Relaxed structures: SnSe

One point defect at a time was put into SnSe: Se vacancy; Se-on-Sn antisite. The perfect cell has 32 atoms. Its lattice was held, and the atoms relaxed.

A neutral Se vacancy in SnSe (Fm-3m), 32-atom cell, relaxed in PBEsol (our DFT code):
31
Lattice="5.9496 -5.9496 5.9496 5.9496 -5.9496 -5.9496 5.9496 5.9496 5.9496" pbc="T T T"
Se 5.975 -5.975 -2.962
Sn 8.894 -5.969 -2.948
Sn 6.316 -2.869 -2.87
Sn 8.814 -2.869 -0.381
Sn 11.89 -11.881 0.015
Sn 8.9 -8.86 -0.047
Se 8.907 -5.975 -0.028
Sn 11.88 -5.931 0.005
Se 5.986 -2.96 -0.04
Se 5.976 -5.974 2.987
Sn 8.859 -5.992 2.995
Se 11.94 -5.988 2.985
Sn 5.991 -2.951 3.036
Sn 11.942 -2.911 2.995
Se 2.986 -2.824 2.96
Se 5.996 -0.044 2.979
Sn 8.901 -0.042 3.035
Sn 14.764 -6.342 3.079
Se 8.935 -2.985 3.12
Se 8.914 -5.994 5.9
Se 14.858 -5.989 5.904
Se 5.975 -2.957 5.921
Se 11.945 -2.966 5.901
Sn 8.894 -2.944 5.926
Se 8.907 -0.024 5.919
Se 5.974 2.992 5.921
Sn 8.858 2.999 5.904
Sn 11.865 -5.917 5.98
Sn 11.88 0.008 5.966
Se 14.726 -2.985 8.909
Sn 11.918 -2.944 8.951

A neutral Se vacancy in SnSe (Fm-3m), 32-atom cell, relaxed in LDA (CP2K):
31
Lattice="5.8994 -5.8994 5.8994 5.8994 -5.8994 -5.8994 5.8994 5.8994 5.8994" pbc="T T T"
Sn 8.818 -5.932 -2.922
Sn 8.739 -2.84 -0.371
Sn 11.771 -11.764 0.033
Sn 8.82 -8.783 -0.041
Se 8.855 -5.93 -0.025
Sn 11.763 -5.864 0.024
Se 5.936 -2.948 -0.041
Se 5.928 -5.921 2.939
Se 11.836 -5.937 2.948
Se 2.963 -2.818 2.932
Se 5.943 -0.044 2.941
Se 11.82 -0.03 2.939
Sn 8.782 -5.937 2.974
Sn 5.936 -2.922 3.013
Sn 11.835 -2.884 2.974
Sn 8.821 -0.038 3.013
Sn 12.164 -8.74 3.056
Sn 14.638 -6.27 3.056
Se 8.862 -2.964 3.077
Se 8.852 -5.943 5.852
Sn 11.75 -5.852 5.944
Se 14.746 -5.938 5.857
Se 5.92 -2.956 5.866
Se 11.842 -2.954 5.852
Sn 8.817 -2.919 5.863
Se 8.855 -0.022 5.866
Sn 11.763 0.027 5.932
Se 5.928 2.943 5.874
Sn 8.782 2.977 5.858
Se 14.617 -2.964 8.832
Sn 11.83 -2.919 8.877

A neutral Se-on-Sn antisite in SnSe (Fm-3m), 32-atom cell, relaxed in PBEsol (our DFT code):
{"group": "Im-3m", "cell": {"a": 11.899}, "sites": [["Se", "2a", 0, 0, 0], ["Se", "8c", 0.25, 0.25, 0.25], ["Se", "12d", 0, 0.25, 0.5], ["Se", "12e", 0, 0, 0.2547], ["Sn", "6b", 0, 0, 0.5], ["Sn", "24h", 0, 0.2497, 0.2497]]}

A neutral Se-on-Sn antisite in SnSe (Fm-3m), 32-atom cell, relaxed in LDA (CP2K):
{"group": "Im-3m", "cell": {"a": 11.799}, "sites": [["Se", "2a", 0, 0, 0], ["Se", "8c", 0.25, 0.25, 0.25], ["Se", "12d", 0, 0.25, 0.5], ["Se", "12e", 0, 0, 0.254], ["Sn", "6b", 0, 0, 0.5], ["Sn", "24h", 0, 0.2498, 0.2498]]}
